Relaxed structures: Sn2Ge3

Biaxial strain was applied to Sn2Ge3 in the (001) plane. Positive strain is tensile. Indices refer to the conventional cell of the ordered crystal (Cm). On the cubic axes of the simpler crystal in which Ge and Sn aren't told apart, (001) is of the type {311}. The atoms and the rest of the lattice relaxed, so that the only stress is the imposed one.

Sn2Ge3 (Cm), relaxed in r2SCAN (VASP):
{"group": "Cm", "cell": {"a": 14.133, "b": 4.272, "c": 10.449, "beta": 119.3}, "sites": [["Ge", "2a", 0.0018, 0, 0.991], ["Ge", "2a", 0.0057, 0, 0.7578], ["Ge", "2a", 0.0996, 0.5, 0.4106], ["Ge", "2a", 0.1892, 0, 0.7819], ["Ge", "2a", 0.1901, 0, 0.5455], ["Ge", "2a", 0.4114, 0, 0.3633], ["Sn", "2a", 0.0954, 0.5, 0.153], ["Sn", "2a", 0.2971, 0.5, 0.9301], ["Sn", "2a", 0.3114, 0.5, 0.2091], ["Sn", "2a", 0.3983, 0, 0.6078]]}

Sn2Ge3 (Cm), relaxed in PBEsol (VASP):
{"group": "Cm", "cell": {"a": 14.099, "b": 4.264, "c": 10.423, "beta": 119.29}, "sites": [["Ge", "2a", 0.0021, 0, 0.9912], ["Ge", "2a", 0.0058, 0, 0.7578], ["Ge", "2a", 0.0999, 0.5, 0.4111], ["Ge", "2a", 0.1892, 0, 0.7816], ["Ge", "2a", 0.19, 0, 0.5451], ["Ge", "2a", 0.4113, 0, 0.3634], ["Sn", "2a", 0.0955, 0.5, 0.1535], ["Sn", "2a", 0.2972, 0.5, 0.9299], ["Sn", "2a", 0.3112, 0.5, 0.2086], ["Sn", "2a", 0.3979, 0, 0.6078]]}

Sn2Ge3 (Cm), +0.75% biaxial strain in the (001) plane, relaxed in r2SCAN (VASP):
{"group": "Cm", "cell": {"a": 14.239, "b": 4.304, "c": 10.445, "beta": 119.75}, "sites": [["Ge", "2a", 0.0017, 0, 0.9911], ["Ge", "2a", 0.0057, 0, 0.7575], ["Ge", "2a", 0.0995, 0.5, 0.4107], ["Ge", "2a", 0.1892, 0, 0.7823], ["Ge", "2a", 0.1901, 0, 0.5455], ["Ge", "2a", 0.4115, 0, 0.363], ["Sn", "2a", 0.0956, 0.5, 0.1528], ["Sn", "2a", 0.2972, 0.5, 0.9299], ["Sn", "2a", 0.3112, 0.5, 0.2093], ["Sn", "2a", 0.3982, 0, 0.6078]]}

Sn2Ge3 (Cm), +0.75% biaxial strain in the (001) plane, relaxed in PBEsol (VASP):
{"group": "Cm", "cell": {"a": 14.205, "b": 4.296, "c": 10.414, "beta": 119.76}, "sites": [["Ge", "2a", 0.002, 0, 0.9913], ["Ge", "2a", 0.0058, 0, 0.7573], ["Ge", "2a", 0.0998, 0.5, 0.4113], ["Ge", "2a", 0.1891, 0, 0.7821], ["Ge", "2a", 0.19, 0, 0.5452], ["Ge", "2a", 0.4115, 0, 0.3631], ["Sn", "2a", 0.0957, 0.5, 0.1533], ["Sn", "2a", 0.2974, 0.5, 0.9296], ["Sn", "2a", 0.3111, 0.5, 0.2089], ["Sn", "2a", 0.3978, 0, 0.6078]]}

Sn2Ge3 (Cm), +1.5% biaxial strain in the (001) plane, relaxed in r2SCAN (VASP):
{"group": "Cm", "cell": {"a": 14.346, "b": 4.336, "c": 10.442, "beta": 120.2}, "sites": [["Ge", "2a", 0.0016, 0, 0.9912], ["Ge", "2a", 0.0057, 0, 0.7571], ["Ge", "2a", 0.0994, 0.5, 0.4109], ["Ge", "2a", 0.1891, 0, 0.7828], ["Ge", "2a", 0.1901, 0, 0.5456], ["Ge", "2a", 0.4117, 0, 0.3628], ["Sn", "2a", 0.0958, 0.5, 0.1527], ["Sn", "2a", 0.2974, 0.5, 0.9297], ["Sn", "2a", 0.3111, 0.5, 0.2095], ["Sn", "2a", 0.3981, 0, 0.6078]]}

Sn2Ge3 (Cm), +1.5% biaxial strain in the (001) plane, relaxed in PBEsol (VASP):
{"group": "Cm", "cell": {"a": 14.311, "b": 4.328, "c": 10.407, "beta": 120.25}, "sites": [["Ge", "2a", 0.0018, 0, 0.9914], ["Ge", "2a", 0.0058, 0, 0.7569], ["Ge", "2a", 0.0997, 0.5, 0.4116], ["Ge", "2a", 0.189, 0, 0.7826], ["Ge", "2a", 0.1901, 0, 0.5451], ["Ge", "2a", 0.4117, 0, 0.3629], ["Sn", "2a", 0.0958, 0.5, 0.1531], ["Sn", "2a", 0.2975, 0.5, 0.9294], ["Sn", "2a", 0.3109, 0.5, 0.2092], ["Sn", "2a", 0.3977, 0, 0.6078]]}

Sn2Ge3 (Cm), +2.25% biaxial strain in the (001) plane, relaxed in r2SCAN (VASP):
{"group": "Cm", "cell": {"a": 14.452, "b": 4.368, "c": 10.439, "beta": 120.65}, "sites": [["Ge", "2a", 0.0016, 0, 0.9913], ["Ge", "2a", 0.0057, 0, 0.7568], ["Ge", "2a", 0.0992, 0.5, 0.4112], ["Ge", "2a", 0.1891, 0, 0.7833], ["Ge", "2a", 0.1901, 0, 0.5456], ["Ge", "2a", 0.4118, 0, 0.3624], ["Sn", "2a", 0.0959, 0.5, 0.1525], ["Sn", "2a", 0.2976, 0.5, 0.9295], ["Sn", "2a", 0.3109, 0.5, 0.2097], ["Sn", "2a", 0.3981, 0, 0.6077]]}

Sn2Ge3 (Cm), +2.25% biaxial strain in the (001) plane, relaxed in PBEsol (VASP):
{"group": "Cm", "cell": {"a": 14.417, "b": 4.36, "c": 10.402, "beta": 120.74}, "sites": [["Ge", "2a", 0.0882, 0.5, 0.6374], ["Ge", "2a", 0.3099, 0.5, 0.4549], ["Ge", "2a", 0.3111, 0.5, 0.2169], ["Ge", "2a", 0.4004, 0, 0.5882], ["Ge", "2a", 0.4943, 0.5, 0.2435], ["Ge", "2a", 0.4983, 0.5, 0.0085], ["Sn", "2a", 0.1024, 0.5, 0.3922], ["Sn", "2a", 0.1892, 0, 0.7905], ["Sn", "2a", 0.2024, 0, 0.0708], ["Sn", "2a", 0.404, 0, 0.8471]]}

Sn2Ge3 (Cm), +2.25% biaxial strain in the (001) plane, other dimensions held, relaxed in r2SCAN (VASP):
{"group": "Cm", "cell": {"a": 14.451, "b": 4.368, "c": 10.506, "beta": 119.85}, "sites": [["Ge", "2a", 0.0884, 0.5, 0.6375], ["Ge", "2a", 0.3098, 0.5, 0.4544], ["Ge", "2a", 0.3107, 0.5, 0.217], ["Ge", "2a", 0.4008, 0, 0.5893], ["Ge", "2a", 0.4942, 0.5, 0.2429], ["Ge", "2a", 0.4986, 0.5, 0.0089], ["Sn", "2a", 0.1016, 0.5, 0.392], ["Sn", "2a", 0.1889, 0, 0.7901], ["Sn", "2a", 0.2026, 0, 0.0702], ["Sn", "2a", 0.4043, 0, 0.8478]]}

Sn2Ge3 (Cm), +2.25% biaxial strain in the (001) plane, other dimensions held, relaxed in PBEsol (VASP):
{"group": "Cm", "cell": {"a": 14.417, "b": 4.36, "c": 10.48, "beta": 119.84}, "sites": [["Ge", "2a", 0.0883, 0.5, 0.6374], ["Ge", "2a", 0.3097, 0.5, 0.4546], ["Ge", "2a", 0.3108, 0.5, 0.2171], ["Ge", "2a", 0.4004, 0, 0.5886], ["Ge", "2a", 0.4943, 0.5, 0.2432], ["Ge", "2a", 0.4985, 0.5, 0.0087], ["Sn", "2a", 0.102, 0.5, 0.3921], ["Sn", "2a", 0.1891, 0, 0.7904], ["Sn", "2a", 0.2026, 0, 0.0704], ["Sn", "2a", 0.4043, 0, 0.8475]]}
